Relaxed structures: AlO

Biaxial strain was applied to AlO in the (010) plane. Positive strain is tensile. The atoms and the rest of the lattice relaxed, so that the only stress is the imposed one.

AlO (Imm2), relaxed in LAK (VASP):
{"group": "Imm2", "cell": {"a": 2.971, "b": 8.32, "c": 4.751}, "sites": [["Al", "4d", 0, 0.1559, 0.0079], ["O", "4d", 0, 0.2624, 0.3401]]}

AlO (Imm2), relaxed in vdW-DF2 (SIESTA):
{"group": "Imm2", "cell": {"a": 3.067, "b": 8.385, "c": 4.841}, "sites": [["Al", "4d", 0, 0.3451, 0.0064], ["O", "4d", 0, 0.2377, 0.3416]]}

AlO (Imm2), -1% biaxial strain in the (010) plane, relaxed in HSE06 (VASP):
{"group": "Imm2", "cell": {"a": 2.924, "b": 8.341, "c": 4.721}, "sites": [["Al", "4d", 0, 0.3452, 0.9914], ["O", "4d", 0, 0.2378, 0.6606]]}

AlO (Imm2), -1% biaxial strain in the (010) plane, relaxed in PBEsol (VASP):
{"group": "Imm2", "cell": {"a": 2.925, "b": 8.351, "c": 4.748}, "sites": [["Al", "4d", 0, 0.3455, 0.0084], ["O", "4d", 0, 0.2391, 0.3396]]}

AlO (Imm2), -1% biaxial strain in the (010) plane, relaxed in r2SCAN (VASP):
{"group": "Imm2", "cell": {"a": 2.922, "b": 8.349, "c": 4.713}, "sites": [["Al", "4d", 0, 0.3453, 0.9914], ["O", "4d", 0, 0.2379, 0.6606]]}

AlO (Imm2), -1% biaxial strain in the (010) plane, relaxed in LAK (VASP):
{"group": "Imm2", "cell": {"a": 2.941, "b": 8.385, "c": 4.704}, "sites": [["Al", "4d", 0, 0.1546, 0.0087], ["O", "4d", 0, 0.2636, 0.3393]]}

AlO (Imm2), -1% biaxial strain in the (010) plane, relaxed in vdW-DF2 (SIESTA):
{"group": "Imm2", "cell": {"a": 3.037, "b": 8.451, "c": 4.793}, "sites": [["Al", "4d", 0, 0.3464, 0.0074], ["O", "4d", 0, 0.2362, 0.3406]]}

AlO (Imm2), -2% biaxial strain in the (010) plane, relaxed in HSE06 (VASP):
{"group": "Imm2", "cell": {"a": 2.894, "b": 8.409, "c": 4.673}, "sites": [["Al", "4d", 0, 0.3466, 0.9903], ["O", "4d", 0, 0.2363, 0.6617]]}

AlO (Imm2), -2% biaxial strain in the (010) plane, relaxed in PBEsol (VASP):
{"group": "Imm2", "cell": {"a": 2.895, "b": 8.421, "c": 4.7}, "sites": [["Al", "4d", 0, 0.1531, 0.9906], ["O", "4d", 0, 0.2624, 0.6614]]}

AlO (Imm2), -2% biaxial strain in the (010) plane, relaxed in r2SCAN (VASP):
{"group": "Imm2", "cell": {"a": 2.892, "b": 8.417, "c": 4.666}, "sites": [["Al", "4d", 0, 0.1533, 0.0096], ["O", "4d", 0, 0.2635, 0.3384]]}

AlO (Imm2), -2% biaxial strain in the (010) plane, relaxed in LAK (VASP):
{"group": "Imm2", "cell": {"a": 2.911, "b": 8.455, "c": 4.656}, "sites": [["Al", "4d", 0, 0.1533, 0.9899], ["O", "4d", 0, 0.2654, 0.6621]]}

AlO (Imm2), -2% biaxial strain in the (010) plane, relaxed in vdW-DF2 (SIESTA):
{"group": "Imm2", "cell": {"a": 3.006, "b": 8.521, "c": 4.744}, "sites": [["Al", "4d", 0, 0.1523, 0.009], ["O", "4d", 0, 0.2662, 0.339]]}

AlO (Imm2), -3% biaxial strain in the (010) plane, relaxed in HSE06 (VASP):
{"group": "Imm2", "cell": {"a": 2.864, "b": 8.482, "c": 4.625}, "sites": [["Al", "4d", 0, 0.348, 0.0114], ["O", "4d", 0, 0.234, 0.3366]]}

AlO (Imm2), -3% biaxial strain in the (010) plane, relaxed in PBEsol (VASP):
{"group": "Imm2", "cell": {"a": 2.866, "b": 8.497, "c": 4.652}, "sites": [["Al", "4d", 0, 0.1517, 0.0114], ["O", "4d", 0, 0.265, 0.3366]]}

AlO (Imm2), -3% biaxial strain in the (010) plane, relaxed in r2SCAN (VASP):
{"group": "Imm2", "cell": {"a": 2.863, "b": 8.489, "c": 4.618}, "sites": [["Al", "4d", 0, 0.1519, 0.9885], ["O", "4d", 0, 0.266, 0.6635]]}

AlO (Imm2), -3% biaxial strain in the (010) plane, relaxed in LAK (VASP):
{"group": "Imm2", "cell": {"a": 2.882, "b": 8.526, "c": 4.609}, "sites": [["Al", "4d", 0, 0.1519, 0.0119], ["O", "4d", 0, 0.2677, 0.3361]]}

AlO (Imm2), -3% biaxial strain in the (010) plane, relaxed in vdW-DF2 (SIESTA):
{"group": "Imm2", "cell": {"a": 2.975, "b": 8.597, "c": 4.696}, "sites": [["Al", "4d", 0, 0.1509, 0.9886], ["O", "4d", 0, 0.2694, 0.6634]]}

AlO (Imm2), -3% biaxial strain in the (010) plane, other dimensions held, relaxed in HSE06 (VASP):
{"group": "Imm2", "cell": {"a": 2.864, "b": 8.275, "c": 4.625}, "sites": [["Al", "4d", 0, 0.3468, 0.0062], ["O", "4d", 0, 0.2419, 0.3418]]}

AlO (Imm2), -3% biaxial strain in the (010) plane, other dimensions held, relaxed in PBEsol (VASP):
{"group": "Imm2", "cell": {"a": 2.866, "b": 8.284, "c": 4.652}, "sites": [["Al", "4d", 0, 0.3467, 0.0044], ["O", "4d", 0, 0.2458, 0.3436]]}

AlO (Imm2), -3% biaxial strain in the (010) plane, other dimensions held, relaxed in r2SCAN (VASP):
{"group": "Imm2", "cell": {"a": 2.863, "b": 8.282, "c": 4.618}, "sites": [["Al", "4d", 0, 0.3468, 0.9942], ["O", "4d", 0, 0.2426, 0.6578]]}

AlO (Imm2), -3% biaxial strain in the (010) plane, other dimensions held, relaxed in LAK (VASP):
{"group": "Imm2", "cell": {"a": 2.882, "b": 8.32, "c": 4.609}, "sites": [["Al", "4d", 0, 0.3471, 0.0076], ["O", "4d", 0, 0.2387, 0.3404]]}

AlO (Imm2), -3% biaxial strain in the (010) plane, other dimensions held, relaxed in vdW-DF2 (SIESTA):
{"group": "Imm2", "cell": {"a": 2.975, "b": 8.385, "c": 4.696}, "sites": [["Al", "4d", 0, 0.3477, 0.9946], ["O", "4d", 0, 0.2394, 0.6574]]}
